Relaxed structures: KRbSn2O3

One point defect at a time was put into KRbSn2O3: O vacancy; K vacancy; Sn vacancy. The perfect cell has 28 atoms. Its lattice was held, and the atoms relaxed.

A neutral O vacancy in KRbSn2O3 (R-3m), 28-atom cell, relaxed in PBEsol (VASP):
{"group": "C2/m", "cell": {"a": 12.005, "b": 12.096, "c": 8.521, "beta": 90.61}, "sites": [["K", "4g", 0, 0.2607, 0], ["K", "4i", 0.2413, 0, 0.5041], ["O", "2b", 0, 0.5, 0], ["O", "4f", 0.25, 0.25, 0.5], ["O", "8j", 0.1234, 0.1255, 0.7634], ["O", "8j", 0.1237, 0.3745, 0.7506], ["Rb", "4h", 0, 0.2398, 0.5], ["Rb", "4i", 0.2425, 0.5, 0.9993], ["Sn", "4i", 0.0079, 0, 0.7945], ["Sn", "4i", 0.0096, 0.5, 0.7571], ["Sn", "8j", 0.2391, 0.2502, 0.7411]]}

A neutral K vacancy in KRbSn2O3 (R-3m), 28-atom cell, relaxed in PBEsol (VASP):
{"group": "R-3m", "cell": {"a": 12.096, "c": 14.647}, "sites": [["K", "9d", 0, 0.5, 0.5], ["O", "18g", 0, 0.2644, 0.5], ["O", "18h", 0.083, 0.1659, 0.1608], ["Rb", "3a", 0, 0, 0], ["Rb", "9e", 0, 0.5, 0], ["Sn", "6c", 0, 0, 0.2343], ["Sn", "18h", 0.0047, 0.5023, 0.2386]]}

A neutral Sn vacancy in KRbSn2O3 (R-3m), 28-atom cell, spin-polarized, relaxed in PBEsol (VASP):
{"group": "R3m", "cell": {"a": 12.096, "c": 14.647}, "sites": [["K", "3a", 0, 0, 0.5115], ["K", "9b", 0.1908, 0.3817, 0.8384], ["O", "9b", 0.0899, 0.1799, 0.1519], ["O", "9b", 0.1701, 0.0851, 0.8237], ["O", "18c", 0.0015, 0.2435, 0.5068], ["Rb", "3a", 0, 0, 0.0194], ["Rb", "9b", 0.0124, 0.5062, 0.9959], ["Sn", "3a", 0, 0, 0.7602], ["Sn", "9b", 0.1705, 0.341, 0.5712], ["Sn", "9b", 0.1733, 0.3465, 0.095]]}
